AlPTeSe3 (P1)

AlPTeSe3 was derived from AlPSSe3 (P1) by replacing S by Te.

How was it computed?
r2SCAN: meta-GGA DFT (our DFT code), gave the structure
HSE06: hybrid DFT (VASP), at the r2SCAN geometry
PBEsol: plane-wave DFT (our DFT code), relaxed for itself

Computing times, on virtual CPUs of a shared AMD EPYC server
Method | k-points | One run
r2SCAN (our DFT code) | 5×5×5 | 88 s on 1 CPU
PBEsol (our DFT code) | 5×5×5 | 56 s on 1 CPU
OFR2 (VASP) | 5×5×5 | not given
r2SCAN+D3(BJ) (our DFT code) | 5×5×5 | 52 s on 1 CPU
HSE06 (VASP) | 3×3×3 | not given
DSH (our DFT code) | 3×3×3 | 78 s on 1 CPU
RPA@r2SCAN (VASP) | n/a | not given
One run is the wall time to compute the 6-atom cell from scratch, at fixed geometry with those k-points, plus any analysis of its bands, orbitals and charges, which differs between methods. One run of DSH (our DFT code) leaves out the run for its permittivity. Semilocal runs correct the energies, forces and stresses of HSE06 (VASP) for a coarse k-mesh, and a single run's time leaves them out. The RPA's time for a cell covers about twenty starts of its program, on the primitive cell and several k-meshes, which count as one run.

Spin-orbit coupling is left out of the properties listed below, though the crystal holds Te. The formation energy's elemental references include orthorhombic P. The HSE06 k-mesh is coarse, which can put its gap about 0.05 eV off.

What does the calculation predict?
Property | Method and value
Band gap (eV) | r2SCAN gives 1.16, HSE06 gives 1.72, PBEsol gives 0.61
Formation energy (eV/atom) | r2SCAN gives −0.384, PBEsol gives −0.266
Volume per atom (Å³) | r2SCAN gives 28.85, PBEsol gives 27.00
Mean static permittivity | r2SCAN gives 8.8
Bulk modulus (GPa) | PBEsol gives 21
Harmonic-mean electron mass (m_e) | r2SCAN gives 0.618, HSE06 gives 0.587, PBEsol gives 0.550

In r2SCAN the gap is indirect; the valence edge is mainly Te p and Se p; the conduction edge is mainly Se p, P s and Te p. The cohesive energies that follow leave out zero-point motion and spin-orbit coupling. Auxiliary-field quantum Monte Carlo (AFQMC, in our DFT code with VASP) gives a cohesive energy of 3.26 ± 0.05 eV/atom at the r2SCAN geometry, while PBEsol gives 3.51, r2SCAN gives 3.19, Hartree-Fock gives 1.53 and the RPA on Hartree-Fock's orbitals gives 2.84.

What is known of its stability?
At 0 K, r2SCAN finds no imaginary vibration at the zone centre. The RPA's numerical error is about 5 meV per atom in a crystal with a clear gap and 15 in one without, or at times three times that, so it doesn't resolve smaller differences. In RPA@r2SCAN (VASP), at the r2SCAN geometry, this crystal's formation energy from the elements is −0.393 eV/atom.

Where are the atoms?
The crystal is triclinic (P1). Its primitive cell in POSCAR format:
AlPTeSe3
1.0
6.1549 -0.0161 0.2055
-0.0108 5.967 0.0093
3.1109 2.9728 4.8217
Al P Te Se
1 1 1 3
Direct
0.0134 0.9902 0.0077
0.751 0.2413 0.4974
0.8409 0.3602 0.7701
0.1069 0.1506 0.2461
0.4026 0.8902 0.7458
0.6641 0.5924 0.2512

Al has 3 Se at 2.41 to 2.42 and 1 Te at 2.63 Å.